Relaxed structures: Mn2CoSn

Films of Mn2CoSn with (110) faces were cut to different thicknesses. Each has the bulk's composition, and bare surfaces. The in-plane lattice was held at the bulk's, and all atoms relaxed.

The (110) surface of Mn2CoSn (F-43m), 4.2 Å film, spin-polarized, relaxed in PBEsol:
8
Lattice="5.9176 0 0 0 4.1844 0 0 0 15.0923" pbc="T T F"
Sn 1.393 0 6.013
Mn 4.515 0 6.231
Mn 2.899 2.092 6.712
Co 0.069 2.092 6.921
Co 3.028 0 8.171
Mn 5.858 0 8.38
Mn 1.556 2.092 8.861
Sn 4.352 2.092 9.079

The (110) surface of Mn2CoSn (F-43m), 6.3 Å film, spin-polarized, relaxed in PBEsol:
12
Lattice="5.9176 0 0 0 4.1844 0 0 0 17.1846" pbc="T T F"
Sn 1.358 0 6.069
Mn 2.9 2.092 6.313
Mn 4.505 0 6.602
Co 0.061 2.092 6.727
Mn 0.254 0 8.592
Co 2.801 0 8.592
Mn 1.582 2.092 8.592
Sn 4.343 2.092 8.592
Co 0.061 2.092 10.457
Mn 4.505 0 10.582
Mn 2.9 2.092 10.871
Sn 1.358 0 11.116

The (110) surface of Mn2CoSn (F-43m), 8.4 Å film, spin-polarized, relaxed in PBEsol:
16
Lattice="5.9176 0 0 0 4.1844 0 0 0 19.2769" pbc="T T F"
Sn 1.33 0 5.563
Mn 4.4 0 6.354
Mn 2.603 2.092 6.587
Co 0.163 2.092 6.684
Mn 0.362 0 8.104
Co 2.855 0 8.381
Sn 4.454 2.092 8.578
Mn 1.586 2.092 8.933
Mn 4.545 0 10.344
Sn 1.495 0 10.699
Co 5.814 2.092 10.896
Mn 3.321 2.092 11.173
Co 3.122 0 12.593
Mn 5.561 0 12.69
Mn 1.442 2.092 12.922
Sn 4.289 2.092 13.714
